Relaxed structures: GeO2

In GeO2, every O atom was replaced by S or Se. Each began in the structure of GeO2, and the atoms and the lattice relaxed within its symmetry.

GeO2 (I41/amd), relaxed in AM05 (VASP):
{"group": "I4_1/amd", "origin": 2, "cell": {"a": 3.722, "c": 9.105}, "sites": [["Ge", "4a", 0, 0.25, 0.875], ["O", "8e", 0, 0.25, 0.0809]]}

GeO2 (I41/amd), relaxed in vdW-DF3-opt1 (Quantum ESPRESSO):
{"group": "I4_1/amd", "origin": 2, "cell": {"a": 3.738, "c": 9.086}, "sites": [["Ge", "4a", 0, 0.25, 0.875], ["O", "8e", 0, 0.25, 0.082]]}

GeO2 (I41/amd), relaxed in HISS (our DFT code):
{"group": "I4_1/amd", "origin": 2, "cell": {"a": 3.669, "c": 8.992}, "sites": [["Ge", "4a", 0, 0.25, 0.875], ["O", "8e", 0, 0.25, 0.0816]]}

GeS2 (I41/amd), unstable to distortion according to a learned potential, relaxed in PBEsol (our DFT code):
{"group": "I4_1/amd", "origin": 2, "cell": {"a": 5.017, "c": 9.837}, "sites": [["Ge", "4a", 0, 0.25, 0.875], ["S", "8e", 0, 0.25, 0.1014]]}

GeS2 (I41/amd), unstable to distortion according to a learned potential, relaxed in vdW-DF3-opt1 (Quantum ESPRESSO):
{"group": "I4_1/amd", "origin": 2, "cell": {"a": 5.079, "c": 9.565}, "sites": [["Ge", "4a", 0, 0.25, 0.875], ["S", "8e", 0, 0.25, 0.1082]]}

GeS2 (I41/amd), unstable to distortion according to a learned potential, relaxed in r2SCAN (VASP):
{"group": "I4_1/amd", "origin": 2, "cell": {"a": 5.055, "c": 9.887}, "sites": [["Ge", "4a", 0, 0.25, 0.875], ["S", "8e", 0, 0.25, 0.0991]]}

GeS2 (I41/amd), unstable to distortion according to a learned potential, relaxed in HSE06 (our DFT code):
{"group": "I4_1/amd", "origin": 2, "cell": {"a": 5.04, "c": 10.008}, "sites": [["Ge", "4a", 0, 0.25, 0.875], ["S", "8e", 0, 0.25, 0.0956]]}

GeS2 (I41/amd), unstable to distortion according to a learned potential, relaxed in HISS (our DFT code):
{"group": "I4_1/amd", "origin": 2, "cell": {"a": 5.019, "c": 9.92}, "sites": [["Ge", "4a", 0, 0.25, 0.875], ["S", "8e", 0, 0.25, 0.0954]]}

GeS2 (I41/amd), unstable to distortion according to a learned potential, relaxed in LDA (SIESTA):
{"group": "I4_1/amd", "origin": 2, "cell": {"a": 5.03, "c": 9.297}, "sites": [["Ge", "4a", 0, 0.25, 0.875], ["S", "8e", 0, 0.25, 0.1188]]}

GeSe2 (I41/amd), unstable to distortion according to a learned potential, relaxed in PBEsol (our DFT code):
{"group": "I4_1/amd", "origin": 2, "cell": {"a": 5.426, "c": 8.53}, "sites": [["Ge", "4a", 0, 0.25, 0.875], ["Se", "8e", 0, 0.25, 0.1836]]}

GeSe2 (I41/amd), unstable to distortion according to a learned potential, relaxed in AM05 (VASP):
{"group": "I4_1/amd", "origin": 2, "cell": {"a": 5.424, "c": 8.553}, "sites": [["Ge", "4a", 0, 0.25, 0.875], ["Se", "8e", 0, 0.25, 0.1824]]}

GeSe2 (I41/amd), unstable to distortion according to a learned potential, relaxed in vdW-DF3-opt1 (Quantum ESPRESSO):
{"group": "I4_1/amd", "origin": 2, "cell": {"a": 5.47, "c": 8.587}, "sites": [["Ge", "4a", 0, 0.25, 0.875], ["Se", "8e", 0, 0.25, 0.1847]]}

GeSe2 (I41/amd), unstable to distortion according to a learned potential, relaxed in HSE06 (our DFT code):
{"group": "I4_1/amd", "origin": 2, "cell": {"a": 5.453, "c": 8.614}, "sites": [["Ge", "4a", 0, 0.25, 0.875], ["Se", "8e", 0, 0.25, 0.1779]]}

GeSe2 (I41/amd), unstable to distortion according to a learned potential, relaxed in HISS (our DFT code):
{"group": "I4_1/amd", "origin": 2, "cell": {"a": 5.44, "c": 8.584}, "sites": [["Ge", "4a", 0, 0.25, 0.875], ["Se", "8e", 0, 0.25, 0.1742]]}

GeSe2 (I41/amd), unstable to distortion according to a learned potential, relaxed in LDA (SIESTA):
{"group": "I4_1/amd", "origin": 2, "cell": {"a": 5.458, "c": 8.586}, "sites": [["Ge", "4a", 0, 0.25, 0.875], ["Se", "8e", 0, 0.25, 0.1859]]}
